Relaxed structures: CuMn2AsSe4

Biaxial strain was applied to CuMn2AsSe4 in the (001) plane. Positive strain is tensile. Indices refer to the conventional cell of the ordered crystal (Cm). The atoms and the rest of the lattice relaxed, so that the only stress is the imposed one.

CuMn2AsSe4 (Cm), -2% biaxial strain in the (001) plane, spin-polarized, relaxed in PBEsol (VASP):
{"group": "Cm", "cell": {"a": 13.621, "b": 3.95, "c": 6.589, "beta": 93.21}, "sites": [["As", "2a", 0.4887, 0, 0.5471], ["Cu", "2a", 0.4995, 0.5, 0.0377], ["Mn", "2a", 0.2347, 0.5, 0.2006], ["Mn", "2a", 0.2623, 0, 0.7372], ["Se", "2a", 0.0534, 0.5, 0.2093], ["Se", "2a", 0.0828, 0, 0.7278], ["Se", "2a", 0.2972, 0, 0.3832], ["Se", "2a", 0.3314, 0.5, 0.9071]]}

CuMn2AsSe4 (Cm), -1% biaxial strain in the (001) plane, spin-polarized, relaxed in PBEsol (VASP):
{"group": "Cm", "cell": {"a": 13.746, "b": 3.99, "c": 6.522, "beta": 94.05}, "sites": [["As", "2a", 0.4905, 0, 0.5433], ["Cu", "2a", 0.4991, 0.5, 0.0369], ["Mn", "2a", 0.2353, 0.5, 0.2015], ["Mn", "2a", 0.2604, 0, 0.743], ["Se", "2a", 0.0543, 0.5, 0.2053], ["Se", "2a", 0.0822, 0, 0.7262], ["Se", "2a", 0.2968, 0, 0.3861], ["Se", "2a", 0.3314, 0.5, 0.9077]]}

CuMn2AsSe4 (Cm), +1% biaxial strain in the (001) plane, spin-polarized, relaxed in PBEsol (VASP):
{"group": "Cm", "cell": {"a": 14.03, "b": 4.071, "c": 6.387, "beta": 95.78}, "sites": [["As", "2a", 0.4943, 0, 0.5382], ["Cu", "2a", 0.498, 0.5, 0.0347], ["Mn", "2a", 0.2356, 0.5, 0.2047], ["Mn", "2a", 0.258, 0, 0.7513], ["Se", "2a", 0.0555, 0.5, 0.1978], ["Se", "2a", 0.0815, 0, 0.7235], ["Se", "2a", 0.2964, 0, 0.3897], ["Se", "2a", 0.3306, 0.5, 0.9102]]}

CuMn2AsSe4 (Cm), +2% biaxial strain in the (001) plane, spin-polarized, relaxed in PBEsol (VASP):
{"group": "Cm", "cell": {"a": 14.17, "b": 4.111, "c": 6.319, "beta": 96.7}, "sites": [["As", "2a", 0.4961, 0, 0.5364], ["Cu", "2a", 0.4975, 0.5, 0.0338], ["Mn", "2a", 0.2356, 0.5, 0.2053], ["Mn", "2a", 0.2572, 0, 0.7552], ["Se", "2a", 0.056, 0.5, 0.1945], ["Se", "2a", 0.0815, 0, 0.7226], ["Se", "2a", 0.2957, 0, 0.3909], ["Se", "2a", 0.3303, 0.5, 0.9112]]}

CuMn2AsSe4 (Cm), +2% biaxial strain in the (001) plane, other dimensions held, spin-polarized, relaxed in PBEsol (VASP):
{"group": "Cm", "cell": {"a": 14.175, "b": 4.111, "c": 6.452, "beta": 95.02}, "sites": [["As", "2a", 0.4962, 0, 0.5306], ["Cu", "2a", 0.4971, 0.5, 0.0282], ["Mn", "2a", 0.2367, 0.5, 0.2153], ["Mn", "2a", 0.2577, 0, 0.7562], ["Se", "2a", 0.0561, 0.5, 0.1906], ["Se", "2a", 0.0804, 0, 0.7171], ["Se", "2a", 0.297, 0, 0.3962], ["Se", "2a", 0.3288, 0.5, 0.9157]]}
